Crystal record: Hf3Zr5N8 (P-6m2)

Hf3Zr5N8 was built from Hf3Zr5N8 (P3m1; itself made from ZrN by substitution) by rearranging the Zr and Hf atoms into a pattern of space group P-6m2.

Method
r2SCAN: meta-GGA DFT (VASP), gave the structure
LDA: plane-wave DFT (Quantum ESPRESSO), relaxed for itself
MACE-MPA-0: machine-learned potential, relaxed for itself

Computing times, on virtual CPUs of a shared server
Method | k-points | One run
r2SCAN (VASP) | 11×11×2 | not given
r2SCAN (GPAW) | 11×11×2 | 12 min on 8 CPUs
LDA (Quantum ESPRESSO) | 11×11×2 | not given
MACE-MPA-0 | n/a | under 1 s on 1 CPU
One run is the wall time to compute the 16-atom cell from scratch, at fixed geometry with those k-points, plus any analysis of its bands, orbitals and charges, which differs between methods.

The density of states is a broadened average over interpolated bands, and can be 20% or more from the value at the Fermi level itself. The k-mesh alone can make changes of about 3% in the density of states, so its trend here is hardly resolved.

Properties
Method | Formation energy (eV/atom) | Volume per atom (Å³) | Bulk modulus (GPa) | Density of states within 0.4 eV of E_F (states/eV per atom)
r2SCAN | −1.956 | 11.86 | n/a | 0.24
LDA | −2.152 | 11.41 | n/a | 0.25
MACE-MPA-0 | −1.732 | 12.04 | 244 | n/a

It has no band gap in r2SCAN, and the states at the Fermi level are mainly Zr d and Hf d.

Stability
At 0 K, MACE-MPA-0 finds no imaginary vibration in a supercell of 64 atoms.

Structure
{"space_group": "P-6m2 (No. 187)", "abc_angstrom": [3.167, 3.167, 21.848], "angles": [90, 90, 120], "sites": [["N", "2g", 0, 0, 0.3118], ["N", "2g", 0, 0, 0.1896], ["N", "2g", 0, 0, 0.0631], ["N", "2g", 0, 0, 0.4389], ["Zr", "2i", 0.6667, 0.3333, 0.1258], ["Zr", "1c", 0.3333, 0.6667, 0], ["Zr", "2i", 0.6667, 0.3333, 0.3753], ["Hf", "2h", 0.3333, 0.6667, 0.2505], ["Hf", "1d", 0.3333, 0.6667, 0.5]]}